Relaxed structures: Y2Cu2O5

Films of Y2Cu2O5 with (100) faces were cut to different thicknesses. Each has the bulk's composition, and bare surfaces. Indices refer to the conventional cell of the ordered crystal (C2/m). The in-plane lattice was held at the bulk's, and all atoms relaxed.

Y2Cu2O5 (C2/m), relaxed in PBEsol:
{"group": "C2/m", "cell": {"a": 12.312, "b": 3.883, "c": 4.826, "beta": 111.41}, "sites": [["Cu", "4i", 0.1013, 0, 0.3992], ["O", "2a", 0, 0, 0], ["O", "4i", 0.0901, 0.5, 0.3747], ["O", "4i", 0.1909, 0, 0.8054], ["Y", "4i", 0.1187, 0.5, 0.9026]]}

Y2Cu2O5 (C2/m), relaxed in r2SCAN+D3(BJ):
{"group": "C2/m", "cell": {"a": 12.284, "b": 3.89, "c": 4.847, "beta": 111.47}, "sites": [["Cu", "4i", 0.1031, 0, 0.3975], ["O", "2a", 0, 0, 0], ["O", "4i", 0.0914, 0.5, 0.3766], ["O", "4i", 0.1908, 0, 0.804], ["Y", "4i", 0.1185, 0.5, 0.9014]]}

The (100) surface of Y2Cu2O5 (C2/m), 5.7 Å film, relaxed in r2SCAN:
9
Lattice="4.8654 0 0 0 3.9037 0 0 0 17.3769" pbc="T T F"
O 4.347 1.952 6.573
Y 3.689 0 7.395
Cu 1.122 1.952 7.496
O 1.208 0 7.636
O 2.6 1.952 8.688
O 3.992 0 9.741
Cu 4.078 1.952 9.881
Y 1.512 0 9.982
O 0.853 1.952 10.804

The (100) surface of Y2Cu2O5 (C2/m), 5.7 Å film, relaxed in PBEsol:
9
Lattice="4.8256 0 0 0 3.8834 0 0 0 17.3769" pbc="T T F"
O 4.301 1.942 6.568
Y 3.656 0 7.404
Cu 1.099 1.942 7.505
O 1.203 0 7.642
O 2.579 1.942 8.688
O 3.955 0 9.735
Cu 4.059 1.942 9.872
Y 1.502 0 9.973
O 0.857 1.942 10.809

The (100) surface of Y2Cu2O5 (C2/m), 5.7 Å film, relaxed in r2SCAN+D3(BJ):
9
Lattice="4.8474 0 0 0 3.8895 0 0 0 17.3769" pbc="T T F"
O 4.326 1.945 6.563
Y 3.669 0 7.392
Cu 1.115 1.945 7.493
O 1.202 0 7.635
O 2.591 1.945 8.688
O 3.98 0 9.742
Cu 4.067 1.945 9.884
Y 1.512 0 9.985
O 0.856 1.945 10.814

The (100) surface of Y2Cu2O5 (C2/m), 11.5 Å film, relaxed in r2SCAN:
18
Lattice="4.8654 0 0 0 3.9037 0 0 0 23.1084" pbc="T T F"
O 4.317 1.952 6.607
Y 3.679 0 7.374
O 1.276 0 7.537
Cu 1.133 1.952 7.479
O 2.492 1.952 8.818
O 4.062 0 9.641
Cu 4.053 1.952 9.857
Y 1.569 0 10.049
O 0.71 1.952 10.933
O 2.225 0 12.175
Y 1.366 1.952 13.059
Cu 3.748 0 13.252
O 3.739 1.952 13.468
O 0.444 0 14.29
Cu 1.803 0 15.629
O 1.66 1.952 15.571
Y 4.121 1.952 15.735
O 3.484 0 16.502

The (100) surface of Y2Cu2O5 (C2/m), 11.5 Å film, relaxed in PBEsol:
18
Lattice="4.8256 0 0 0 3.8834 0 0 0 23.1084" pbc="T T F"
O 4.261 1.942 6.609
Y 3.635 0 7.39
Cu 1.101 1.942 7.495
O 1.262 0 7.551
O 2.455 1.942 8.83
O 4.016 0 9.64
Cu 4.024 1.942 9.848
Y 1.55 0 10.055
O 0.701 1.942 10.943
O 2.21 0 12.165
Y 1.361 1.942 13.054
Cu 3.713 0 13.261
O 3.72 1.942 13.468
O 0.456 0 14.278
Cu 1.811 0 15.613
O 1.65 1.942 15.557
Y 4.102 1.942 15.718
O 3.476 0 16.499

The (100) surface of Y2Cu2O5 (C2/m), 11.5 Å film, relaxed in r2SCAN+D3(BJ):
18
Lattice="4.8474 0 0 0 3.8895 0 0 0 23.1084" pbc="T T F"
O 4.277 1.945 6.606
Y 3.643 0 7.384
O 1.247 0 7.547
Cu 1.105 1.945 7.488
O 2.468 1.945 8.822
O 4.031 0 9.652
Cu 4.021 1.945 9.872
Y 1.55 0 10.053
O 0.698 1.945 10.943
O 2.227 0 12.166
Y 1.375 1.945 13.055
Cu 3.751 0 13.237
O 3.741 1.945 13.456
O 0.457 0 14.286
Cu 1.819 0 15.621
O 1.677 1.945 15.561
Y 4.128 1.945 15.724
O 3.494 0 16.502

The (100) surface of Y2Cu2O5 (C2/m), 17.2 Å film, relaxed in r2SCAN:
27
Lattice="4.8654 0 0 0 3.9037 0 0 0 28.8399" pbc="T T F"
O 4.324 1.952 6.598
Y 3.684 0 7.371
O 1.271 0 7.538
Cu 1.136 1.952 7.472
O 2.511 1.952 8.793
O 4.058 0 9.649
Cu 4.061 1.952 9.846
Y 1.575 0 10.044
O 0.735 1.952 10.897
O 2.164 0 12.212
Y 1.351 1.952 13.057
Cu 3.731 0 13.243
O 3.779 1.952 13.386
O 0.335 0 14.42
O 1.757 1.952 15.454
Cu 1.804 0 15.597
Y 4.184 1.952 15.783
O 3.372 0 16.627
O 4.801 1.952 17.943
Y 3.961 0 18.796
Cu 1.475 1.952 18.994
O 1.477 0 19.191
O 3.025 1.952 20.047
O 4.265 0 21.302
Cu 4.399 1.952 21.368
Y 1.852 0 21.468
O 1.212 1.952 22.242

The (100) surface of Y2Cu2O5 (C2/m), 17.2 Å film, relaxed in PBEsol:
27
Lattice="4.8256 0 0 0 3.8834 0 0 0 28.8399" pbc="T T F"
O 4.257 1.942 6.607
Y 3.628 0 7.394
Cu 1.093 1.942 7.494
O 1.247 0 7.558
O 2.462 1.942 8.813
O 4.002 0 9.654
Cu 4.021 1.942 9.843
Y 1.543 0 10.056
O 0.713 1.942 10.915
O 2.137 0 12.209
Y 1.335 1.942 13.061
Cu 3.686 0 13.256
O 3.75 1.942 13.396
O 0.332 0 14.42
O 1.74 1.942 15.444
Cu 1.804 0 15.584
Y 4.155 1.942 15.779
O 3.353 0 16.631
O 4.777 1.942 17.925
Y 3.947 0 18.784
Cu 1.469 1.942 18.997
O 1.488 0 19.186
O 3.029 1.942 20.027
O 4.244 0 21.282
Cu 4.397 1.942 21.346
Y 1.862 0 21.445
O 1.233 1.942 22.233

The (100) surface of Y2Cu2O5 (C2/m), 17.2 Å film, relaxed in r2SCAN+D3(BJ):
27
Lattice="4.8474 0 0 0 3.8895 0 0 0 28.8399" pbc="T T F"
O 4.281 1.945 6.606
Y 3.644 0 7.392
Cu 1.105 1.945 7.492
O 1.239 0 7.559
O 2.482 1.945 8.808
O 4.022 0 9.672
Cu 4.025 1.945 9.871
Y 1.551 0 10.058
O 0.717 1.945 10.916
O 2.152 0 12.215
Y 1.344 1.945 13.064
Cu 3.717 0 13.24
O 3.762 1.945 13.385
O 0.334 0 14.42
O 1.753 1.945 15.455
Cu 1.798 0 15.6
Y 4.171 1.945 15.776
O 3.363 0 16.625
O 4.798 1.945 17.924
Y 3.964 0 18.781
Cu 1.49 1.945 18.969
O 1.493 0 19.168
O 3.033 1.945 20.032
O 4.276 0 21.281
Cu 4.411 1.945 21.348
Y 1.871 0 21.448
O 1.234 1.945 22.234

The (100) surface of Y2Cu2O5 (C2/m), 22.9 Å film, relaxed in r2SCAN:
36
Lattice="4.8654 0 0 0 3.9037 0 0 0 34.5714" pbc="T T F"
O 4.33 1.952 6.593
Y 3.691 0 7.366
O 1.279 0 7.532
Cu 1.142 1.952 7.468
O 2.515 1.952 8.791
O 4.066 0 9.642
Cu 4.068 1.952 9.841
Y 1.582 0 10.039
O 0.739 1.952 10.896
O 2.182 0 12.199
Y 1.361 1.952 13.051
Cu 3.741 0 13.238
O 3.78 1.952 13.391
O 0.364 0 14.387
O 1.751 1.952 15.468
Cu 1.815 0 15.588
Y 4.196 1.952 15.778
O 3.402 0 16.588
O 4.734 1.952 17.984
Y 3.939 0 18.793
Cu 1.455 1.952 18.984
O 1.519 0 19.103
O 2.906 1.952 20.185
O 4.356 0 21.18
Cu 4.395 1.952 21.333
Y 1.909 0 21.52
O 1.088 1.952 22.372
O 2.532 0 23.675
Y 1.688 1.952 24.532
Cu 4.068 0 24.731
O 4.07 1.952 24.93
O 0.756 0 25.78
O 1.991 1.952 27.039
Cu 2.128 0 27.104
Y 4.445 1.952 27.205
O 3.806 0 27.978

The (100) surface of Y2Cu2O5 (C2/m), 22.9 Å film, relaxed in PBEsol:
36
Lattice="4.8256 0 0 0 3.8834 0 0 0 34.5714" pbc="T T F"
O 4.245 1.942 6.61
Y 3.615 0 7.396
Cu 1.081 1.942 7.497
O 1.235 0 7.559
O 2.448 1.942 8.818
O 3.991 0 9.654
Cu 4.009 1.942 9.846
Y 1.532 0 10.059
O 0.698 1.942 10.921
O 2.14 0 12.201
Y 1.329 1.942 13.062
Cu 3.68 0 13.258
O 3.735 1.942 13.408
O 0.347 0 14.391
O 1.72 1.942 15.464
Cu 1.799 0 15.582
Y 4.151 1.942 15.781
O 3.369 0 16.599
O 4.701 1.942 17.972
Y 3.918 0 18.79
Cu 1.444 1.942 18.989
O 1.524 0 19.107
O 2.896 1.942 20.18
O 4.335 0 21.164
Cu 4.389 1.942 21.314
Y 1.914 0 21.509
O 1.104 1.942 22.37
O 2.545 0 23.65
Y 1.712 1.942 24.512
Cu 4.06 0 24.726
O 4.078 1.942 24.918
O 0.796 0 25.754
O 2.009 1.942 27.013
Cu 2.163 0 27.074
Y 4.454 1.942 27.175
O 3.825 0 27.961

The (100) surface of Y2Cu2O5 (C2/m), 22.9 Å film, relaxed in r2SCAN+D3(BJ):
36
Lattice="4.8474 0 0 0 3.8895 0 0 0 34.5714" pbc="T T F"
O 4.286 1.945 6.615
Y 3.65 0 7.399
Cu 1.112 1.945 7.498
O 1.246 0 7.564
O 2.485 1.945 8.819
O 4.029 0 9.677
Cu 4.028 1.945 9.88
Y 1.556 0 10.066
O 0.718 1.945 10.928
O 2.167 0 12.214
Y 1.352 1.945 13.071
Cu 3.725 0 13.246
O 3.759 1.945 13.401
O 0.358 0 14.4
O 1.743 1.945 15.483
Cu 1.801 0 15.605
Y 4.176 1.945 15.782
O 3.387 0 16.596
O 4.719 1.945 17.975
Y 3.929 0 18.789
Cu 1.457 1.945 18.967
O 1.515 0 19.089
O 2.901 1.945 20.171
O 4.347 0 21.171
Cu 4.381 1.945 21.326
Y 1.906 0 21.5
O 1.091 1.945 22.357
O 2.54 0 23.643
Y 1.703 1.945 24.506
Cu 4.078 0 24.691
O 4.076 1.945 24.894
O 0.774 0 25.753
O 2.012 1.945 27.008
Cu 2.147 0 27.074
Y 4.456 1.945 27.173
O 3.819 0 27.957
